Relaxed structures: SiSSe

In a sheet of SiSSe, a fraction x of the Si atoms was replaced by Sn. Every composition used one cell of 12 atoms with 4 of these sites, and the atoms and the in-plane lattice relaxed.

A sheet of SiSSe, relaxed in PBE (our DFT code):
12
Lattice="6.8124 0 0 -3.4062 5.8997 0 0 0 15.757" pbc="T T F"
Se 0 0 6.498
Se 3.406 0 6.498
Se -1.703 2.95 6.498
Se 1.703 2.95 6.498
Si 1.703 0.983 7.954
Si 5.109 0.983 7.954
Si 0 3.933 7.954
Si 3.406 3.933 7.954
S 0 1.967 9.257
S 3.406 1.967 9.257
S -1.703 4.916 9.257
S 1.703 4.916 9.257

A sheet of SiSSe, relaxed in PBEsol (VASP):
12
Lattice="6.7327 0 0 -3.3664 5.8307 0 0 0 15.757" pbc="T T F"
Se 0 0 6.501
Se 3.366 0 6.501
Se -1.683 2.915 6.501
Se 1.683 2.915 6.501
Si 1.683 0.972 7.954
Si 5.05 0.972 7.954
Si 0 3.887 7.954
Si 3.366 3.887 7.954
S 0 1.944 9.254
S 3.366 1.944 9.254
S -1.683 4.859 9.254
S 1.683 4.859 9.254

A sheet of SiSSe, relaxed in r2SCAN (our DFT code):
12
Lattice="6.7852 0 0 -3.3926 5.8762 0 0 0 15.757" pbc="T T F"
Se 0 0 6.514
Se 3.393 0 6.514
Se -1.696 2.938 6.514
Se 1.696 2.938 6.514
Si 1.696 0.979 7.952
Si 5.089 0.979 7.952
Si 0 3.917 7.952
Si 3.393 3.917 7.952
S 0 1.959 9.243
S 3.393 1.959 9.243
S -1.696 4.897 9.243
S 1.696 4.897 9.243

A sheet of SnSi3S4Se4, relaxed in PBE (our DFT code):
12
Lattice="7.0198 0 0 -3.5099 6.0793 0 0 0 15.8442" pbc="T T F"
Se -1.755 3.04 6.522
Se 1.755 3.156 6.5
Se 0.1 6.021 6.5
Se 3.409 6.021 6.5
Sn 1.755 1.013 8.038
Si 5.265 1.021 7.989
Si -0.007 4.049 7.989
Si 3.517 4.049 7.989
S 1.755 5.066 9.292
S -0.14 2.107 9.353
S 3.65 2.107 9.353
S -1.755 4.905 9.353

A sheet of SnSi3S4Se4, relaxed in r2SCAN (our DFT code):
12
Lattice="6.9847 0 0 -3.4923 6.0489 0 0 0 15.8442" pbc="T T F"
Se -1.746 3.024 6.54
Se 1.746 3.133 6.516
Se 0.094 5.995 6.516
Se 3.398 5.995 6.516
Sn 1.746 1.008 8.035
Si 5.239 1.015 7.988
Si -0.006 4.029 7.988
Si 3.498 4.029 7.988
S -0.131 2.092 9.339
S 3.624 2.092 9.339
S -1.746 4.889 9.339
S 1.746 5.041 9.279

A sheet of SnSi3S4Se4, relaxed in LDA (CP2K):
12
Lattice="6.8811 0 0 -3.4406 5.9592 0 0 0 15.8442" pbc="T T F"
Se -1.72 2.98 6.534
Se 1.72 3.09 6.514
Se 0.096 5.904 6.514
Se 3.345 5.904 6.514
Sn 1.72 0.993 8.022
Si 5.161 1.001 7.992
Si -0.006 3.969 7.992
Si 3.447 3.969 7.992
S -0.13 2.062 9.341
S 3.571 2.062 9.341
S -1.72 4.816 9.341
S 1.72 4.966 9.286

A sheet of SnSiS2Se2, relaxed in PBE (our DFT code):
12
Lattice="7.2274 -0.026 0 -3.6362 6.2461 0 0 0 15.9279" pbc="T T F"
Se 7.089 0.054 6.496
Se -1.718 3.065 6.526
Se 1.657 3.19 6.496
Se 0.078 6.175 6.526
Si 5.406 1.025 8.034
Si -0.025 4.161 8.034
Sn 1.809 1.029 8.056
Sn 3.604 4.139 8.056
S -0.14 2.154 9.382
S 1.656 5.264 9.382
S 3.781 1.964 9.453
S -1.65 5.1 9.453

A sheet of SnSiS2Se2, relaxed in LDA (CP2K):
12
Lattice="7.0725 -0.0221 0 -3.5554 6.1139 0 0 0 15.9279" pbc="T T F"
Se 6.945 0.052 6.514
Se -1.683 3.002 6.539
Se 1.631 3.12 6.514
Se 0.076 6.048 6.539
Sn 1.771 1.008 8.048
Si 5.292 1.006 8.035
Si -0.022 4.074 8.035
Sn 3.529 4.054 8.048
S 3.694 1.928 9.438
S -0.134 2.108 9.373
S -1.62 4.996 9.438
S 1.625 5.154 9.373

A sheet of Sn3SiS4Se4, relaxed in PBE (our DFT code):
12
Lattice="7.3932 0 0 -3.6966 6.4027 0 0 0 16.0117" pbc="T T F"
Se 3.829 0.076 6.525
Se 7.261 0.076 6.525
Se 5.545 3.049 6.525
Se 1.848 3.201 6.478
Sn 1.848 1.056 8.088
Si 5.545 1.067 8.085
Sn -0.01 4.274 8.088
Sn 3.706 4.274 8.088
S -0.165 2.039 9.476
S 3.861 2.039 9.476
S 1.848 5.526 9.476
S -1.848 5.336 9.575

A sheet of Sn3SiS4Se4, relaxed in r2SCAN (our DFT code):
12
Lattice="7.3416 0 0 -3.6708 6.358 0 0 0 16.0117" pbc="T T F"
Se 3.79 0.069 6.543
Se 7.222 0.069 6.543
Se 5.506 3.041 6.543
Se 1.835 3.179 6.497
Sn 1.835 1.05 8.087
Si 5.506 1.06 8.081
Sn -0.008 4.243 8.087
Sn 3.679 4.243 8.087
S -0.152 2.031 9.46
S 3.823 2.031 9.46
S 1.835 5.474 9.46
S -1.835 5.298 9.554

A sheet of Sn3SiS4Se4, relaxed in LDA (CP2K):
12
Lattice="7.2268 0 0 -3.6134 6.2585 0 0 0 16.0117" pbc="T T F"
Se 3.736 0.071 6.54
Se 7.104 0.071 6.54
Se 5.42 2.987 6.54
Se 1.807 3.129 6.503
Sn 1.807 1.033 8.084
Si 5.42 1.043 8.084
Sn -0.009 4.178 8.084
Sn 3.622 4.178 8.084
S -0.159 1.995 9.465
S 3.772 1.995 9.465
S 1.807 5.399 9.465
S -1.807 5.215 9.554

A sheet of SnSSe, relaxed in PBE (our DFT code):
12
Lattice="7.5707 0 0 -3.7853 6.5564 0 0 0 16.0955" pbc="T T F"
Se 0 0 6.514
Se 3.785 0 6.514
Se -1.893 3.278 6.514
Se 1.893 3.278 6.514
Sn 1.893 1.093 8.129
Sn 5.678 1.093 8.129
Sn 0 4.371 8.129
Sn 3.785 4.371 8.129
S 0 2.185 9.587
S 3.785 2.185 9.587
S -1.893 5.464 9.587
S 1.893 5.464 9.587
